Relaxed structures: CoNi4Al5

Films of CoNi4Al5 with (110) faces were cut to different thicknesses. Each has the bulk's composition, and bare surfaces. The in-plane lattice was held at the bulk's, and all atoms relaxed.

The (110) surface of CoNi4Al5 (P4/mmm), 4.0 Å film, relaxed in PBEsol (VASP):
20
Lattice="14.3851 0 0 0 4.0219 0 0 0 15.0114" pbc="T T F"
Al 1.407 0 6.416
Al 4.32 0 6.414
Al 7.193 0 6.393
Al 10.065 0 6.414
Al 12.978 0 6.416
Co 0 2.011 6.589
Ni 2.869 2.011 6.615
Ni 5.76 2.011 6.608
Ni 8.625 2.011 6.608
Ni 11.516 2.011 6.615
Co 0 0 8.422
Ni 2.869 0 8.397
Ni 5.76 0 8.403
Ni 8.625 0 8.403
Ni 11.516 0 8.397
Al 1.407 2.011 8.595
Al 4.32 2.011 8.598
Al 7.193 2.011 8.619
Al 10.065 2.011 8.598
Al 12.978 2.011 8.595

The (110) surface of CoNi4Al5 (P4/mmm), 6.0 Å film, relaxed in PBEsol (VASP):
30
Lattice="14.3851 0 0 0 4.0219 0 0 0 17.0227" pbc="T T F"
Al 1.388 0 6.394
Al 4.283 0 6.405
Al 7.193 0 6.441
Al 10.102 0 6.405
Al 12.997 0 6.394
Co 0 2.011 6.587
Ni 2.837 2.011 6.61
Ni 5.722 2.011 6.622
Ni 8.663 2.011 6.622
Ni 11.549 2.011 6.61
Co 0 0 8.511
Ni 2.826 0 8.511
Ni 5.707 0 8.511
Ni 8.678 0 8.511
Ni 11.559 0 8.511
Al 1.378 2.011 8.511
Al 4.275 2.011 8.511
Al 7.193 2.011 8.511
Al 10.11 2.011 8.511
Al 13.007 2.011 8.511
Co 0 2.011 10.436
Ni 2.837 2.011 10.413
Ni 5.722 2.011 10.401
Ni 8.663 2.011 10.401
Ni 11.549 2.011 10.413
Al 1.388 0 10.629
Al 4.283 0 10.618
Al 7.193 0 10.581
Al 10.102 0 10.618
Al 12.997 0 10.629

The (110) surface of CoNi4Al5 (P4/mmm), 8.0 Å film, relaxed in PBEsol (VASP):
40
Lattice="14.3851 0 0 0 4.0219 0 0 0 19.0341" pbc="T T F"
Al 1.39 0 6.385
Al 4.285 0 6.422
Al 10.1 0 6.422
Al 12.995 0 6.385
Al 7.193 0 6.455
Co 0 2.011 6.584
Ni 2.819 2.011 6.595
Ni 5.718 2.011 6.624
Ni 8.667 2.011 6.624
Ni 11.566 2.011 6.595
Co 0 0 8.536
Ni 2.825 0 8.529
Ni 5.712 0 8.547
Ni 8.673 0 8.547
Ni 11.56 0 8.529
Al 1.38 2.011 8.502
Al 4.268 2.011 8.499
Al 7.193 2.011 8.505
Al 10.117 2.011 8.499
Al 13.006 2.011 8.502
Al 1.38 0 10.532
Al 4.268 0 10.535
Al 7.193 0 10.529
Al 10.117 0 10.535
Al 13.006 0 10.532
Co 0 2.011 10.498
Ni 2.825 2.011 10.505
Ni 5.712 2.011 10.487
Ni 8.673 2.011 10.487
Ni 11.56 2.011 10.505
Ni 2.819 0 12.439
Ni 5.718 0 12.41
Ni 8.667 0 12.41
Ni 11.566 0 12.439
Co 0 0 12.45
Al 1.39 2.011 12.649
Al 4.285 2.011 12.612
Al 7.193 2.011 12.579
Al 10.1 2.011 12.612
Al 12.995 2.011 12.649
